Relaxed structures: In2Si2O7

The amount of Nb in In2Si2O7 was varied, by putting it in place of one Si atom in cells of 44 and 22 atoms. In each cell the atoms and the lattice relaxed.

In2Si2O7 (C2/m), relaxed in r2SCAN+D3(BJ)-ATM:
{"group": "C2/m", "cell": {"a": 6.64, "b": 8.613, "c": 4.703, "beta": 102.76}, "sites": [["In", "4g", 0, 0.3074, 0], ["O", "2c", 0, 0, 0.5], ["O", "4i", 0.1102, 0.5, 0.2824], ["O", "8j", 0.2353, 0.1561, 0.2191], ["Si", "4i", 0.2205, 0, 0.4105]]}

Nb substituting for Si in In2Si2O7 (C2/m), 12.5% Nb, relaxed in r2SCAN:
44
Lattice="-4.3763 4.3682 4.6708 -4.3763 -4.3682 4.6708 4.5772 0 9.3887" pbc="T T T"
O -0.552 0 2.345
Si -2.149 0 2.694
O -2.446 -1.347 3.552
O -2.446 1.347 3.552
O -2.966 -2.807 5.593
O -2.966 2.807 5.593
O 0.314 -1.36 5.737
O 0.314 1.36 5.737
O -3.943 0 6.001
O 2.779 0 6.113
Si 0.004 0 6.618
O -1.566 0 6.967
Si -3.112 0 7.413
Si 3.572 0 7.525
O -5.82 0 8.015
O 0.775 0 8.054
O -3.371 -1.361 8.321
O -3.371 1.361 8.321
In -5.364 -1.755 9.225
In -5.364 1.755 9.225
In 1.251 -1.676 9.365
In 1.251 1.676 9.365
In -2.061 -2.657 9.521
In -2.061 2.657 9.521
O -0.725 -1.346 10.431
O -0.725 1.346 10.431
O 1.677 0 10.65
O -5.24 0 10.816
Nb -7.486 0 11.256
Si -1.116 0 11.268
O -2.729 0 11.484
Si -4.222 0 12.136
O -0.401 0 12.725
O -4.445 -1.344 13.045
O -6.871 0 12.995
O -4.445 1.344 13.045
O -1.128 -3.02 13.07
O -1.128 3.02 13.07
In 0.157 -1.613 14.009
In 0.157 1.613 14.009
O -1.809 -1.344 15.084
O -1.809 1.344 15.084
Si -2.08 0 15.988
O -3.616 0 16.488

Nb substituting for Si in In2Si2O7 (C2/m), 12.5% Nb, relaxed in PBEsol:
44
Lattice="-4.3675 4.381 4.6782 -4.3675 -4.381 4.6782 4.5755 0 9.4106" pbc="T T T"
O -0.551 0 2.335
Si -2.159 0 2.708
O -2.431 -1.359 3.572
O -2.431 1.359 3.572
O -2.96 -2.816 5.618
O -2.96 2.816 5.618
O 0.318 -1.37 5.742
O 0.318 1.37 5.742
O -3.951 0 6.01
O 2.761 0 6.122
Si 0.016 0 6.627
O -1.563 0 6.972
Si -3.113 0 7.429
Si 3.565 0 7.54
O -5.794 0 8.036
O 0.79 0 8.072
O -3.365 -1.373 8.336
O -3.365 1.373 8.336
In -5.346 -1.753 9.248
In -5.346 1.753 9.248
In 1.254 -1.682 9.384
In 1.254 1.682 9.384
In -2.049 -2.665 9.535
In -2.049 2.665 9.535
O -0.714 -1.358 10.452
O -0.714 1.358 10.452
O 1.664 0 10.678
O -5.236 0 10.827
Nb -7.48 0 11.272
Si -1.1 0 11.288
O -2.719 0 11.511
Si -4.218 0 12.161
O -0.368 0 12.749
O -6.85 0 13.002
O -1.12 -3.023 13.097
O -4.446 -1.356 13.067
O -4.446 1.356 13.067
O -1.12 3.023 13.097
In 0.164 -1.619 14.038
In 0.164 1.619 14.038
O -1.789 -1.358 15.116
O -1.789 1.358 15.116
Si -2.055 0 16.017
O -3.598 0 16.516

Nb substituting for Si in In2Si2O7 (C2/m), 12.5% Nb, relaxed in r2SCAN+D3(BJ)-ATM:
44
Lattice="-4.3682 4.3556 4.6607 -4.3682 -4.3556 4.6607 4.5768 0 9.376" pbc="T T T"
O -0.55 0 2.343
Si -2.147 0 2.687
O -2.444 -1.346 3.543
O -2.444 1.346 3.543
O -2.956 -2.794 5.587
O -2.956 2.794 5.587
O 0.319 -1.36 5.729
O 0.319 1.36 5.729
O -3.939 0 5.988
O 2.781 0 6.102
Si 0.009 0 6.608
O -1.562 0 6.945
Si -3.105 0 7.396
Si 3.57 0 7.513
O -5.806 0 8.003
O 0.776 0 8.043
O -3.362 -1.36 8.303
O -3.362 1.36 8.303
In -5.351 -1.754 9.206
In -5.351 1.754 9.206
In 1.254 -1.675 9.35
In 1.254 1.675 9.35
In -2.052 -2.646 9.504
In -2.052 2.646 9.504
O -0.714 -1.346 10.418
O -0.714 1.346 10.418
O 1.682 0 10.631
O -5.227 0 10.791
Nb -7.468 0 11.235
Si -1.106 0 11.251
O -2.719 0 11.459
Si -4.211 0 12.109
O -0.396 0 12.708
O -1.123 -3.008 13.046
O -4.435 -1.343 13.016
O -6.855 0 12.972
O -4.435 1.343 13.016
O -1.123 3.008 13.046
In 0.164 -1.612 13.987
In 0.164 1.612 13.987
O -1.797 -1.343 15.063
O -1.797 1.343 15.063
Si -2.067 0 15.965
O -3.6 0 16.466

Nb substituting for Si in In2Si2O7 (C2/m), 25% Nb, spin-polarized, relaxed in r2SCAN:
22
Lattice="6.6501 0 0.0413 -2.2956 -4.3742 -4.8129 -2.2956 4.3742 -4.8129" pbc="T T T"
O -1.091 0 -8.175
Nb -3.271 0 -7.656
O 1.43 0 -7.503
Si -0.056 0 -6.868
O -0.302 -1.33 -5.957
O -0.302 1.33 -5.957
O 3.03 -3.009 -5.795
O 3.8 0 -5.807
O 3.03 3.009 -5.795
In 1.058 -2.613 -4.921
In 1.058 2.613 -4.921
In 4.324 -1.662 -4.638
In 4.324 1.662 -4.638
O -0.823 -2.778 -3.861
O -0.823 2.778 -3.861
O 2.333 -1.348 -3.694
O 2.333 1.348 -3.694
O 4.81 0 -3.294
Si 2.062 0 -2.777
O 0.522 0 -2.304
Si 5.612 0 -1.878
O 2.887 0 -1.353

Nb substituting for Si in In2Si2O7 (C2/m), 25% Nb, spin-polarized, relaxed in PBEsol:
22
Lattice="6.6459 0 0.0483 -2.2993 -4.4331 -4.8028 -2.2993 4.4331 -4.8028" pbc="T T T"
O -1.14 0 -8.13
Nb -3.365 0 -7.678
O 1.398 0 -7.412
Si -0.132 0 -6.802
O -0.348 -1.352 -5.903
O 3.798 0 -5.86
O -0.348 1.352 -5.903
O 3.055 -3.059 -5.78
O 3.055 3.059 -5.78
In 1.076 -2.657 -4.907
In 1.076 2.657 -4.907
In 4.335 -1.668 -4.656
In 4.335 1.668 -4.656
O -0.84 -2.837 -3.813
O -0.84 2.837 -3.813
O 2.368 -1.37 -3.691
O 2.368 1.37 -3.691
O 4.801 0 -3.304
Si 2.098 0 -2.783
O 0.538 0 -2.348
Si 5.625 0 -1.884
O 2.898 0 -1.332

Nb substituting for Si in In2Si2O7 (C2/m), 25% Nb, spin-polarized, relaxed in r2SCAN+D3(BJ)-ATM:
22
Lattice="6.641 0 0.0475 -2.297 -4.3575 -4.8081 -2.297 4.3575 -4.8081" pbc="T T T"
O -1.098 0 -8.168
Nb -3.27 0 -7.642
O 1.42 0 -7.5
Si -0.063 0 -6.864
O -0.31 -1.328 -5.953
O -0.31 1.328 -5.953
O 3.019 -2.992 -5.787
O 3.783 0 -5.788
O 3.019 2.992 -5.787
In 1.052 -2.599 -4.914
In 1.052 2.599 -4.914
In 4.314 -1.661 -4.627
In 4.314 1.661 -4.627
O -0.822 -2.76 -3.85
O -0.822 2.76 -3.85
O 2.328 -1.347 -3.683
O 2.328 1.347 -3.683
O 4.801 0 -3.287
Si 2.059 0 -2.768
O 0.52 0 -2.296
Si 5.6 0 -1.873
O 2.883 0 -1.346

Nb substituting for Si in In2Si2O7 (C2/m), 25% Nb, spin-polarized, relaxed in HSE06 (doubtful: the result may have an error that comes from the set-up or the analysis):
22
Lattice="6.6327 0 0.0122 -2.2685 -4.3344 -4.8264 -2.2685 4.3344 -4.8264" pbc="T T T"
O -1.028 0 -8.24
Nb -3.164 0 -7.65
O 1.48 0 -7.61
Si 0.03 0 -6.939
O -0.228 -1.317 -6.019
O -0.228 1.317 -6.019
O 3.032 -2.972 -5.819
O 3.831 0 -5.808
O 3.032 2.972 -5.819
In 1.052 -2.592 -4.948
In 1.052 2.592 -4.948
In 4.305 -1.651 -4.637
In 4.305 1.651 -4.637
O -0.809 -2.751 -3.917
O -0.809 2.751 -3.917
O 2.316 -1.334 -3.722
O 2.316 1.334 -3.722
O 4.793 0 -3.297
Si 2.047 0 -2.793
O 0.516 0 -2.293
Si 5.591 0 -1.883
O 2.886 0 -1.384

Nb substituting for Si in In2Si2O7 (C2/m), 25% Nb, spin-polarized, relaxed in HISS (doubtful: the result may have an error that comes from the set-up or the analysis):
22
Lattice="6.6099 0 -0.0017 -2.2507 -4.3048 -4.8023 -2.2507 4.3048 -4.8023" pbc="T T T"
O -1.003 0 -8.208
Nb -3.132 0 -7.614
O 1.498 0 -7.59
Si 0.055 0 -6.918
O -0.193 -1.31 -6.005
O -0.193 1.31 -6.005
O 3.032 -2.952 -5.797
O 3.848 0 -5.793
O 3.032 2.952 -5.797
In 1.056 -2.575 -4.93
In 1.056 2.575 -4.93
In 4.284 -1.642 -4.614
In 4.284 1.642 -4.614
O -0.801 -2.728 -3.906
O -0.801 2.728 -3.906
O 2.31 -1.324 -3.712
O 2.31 1.324 -3.712
O 4.773 0 -3.286
Si 2.039 0 -2.782
O 0.512 0 -2.292
Si 5.574 0 -1.884
O 2.872 0 -1.38
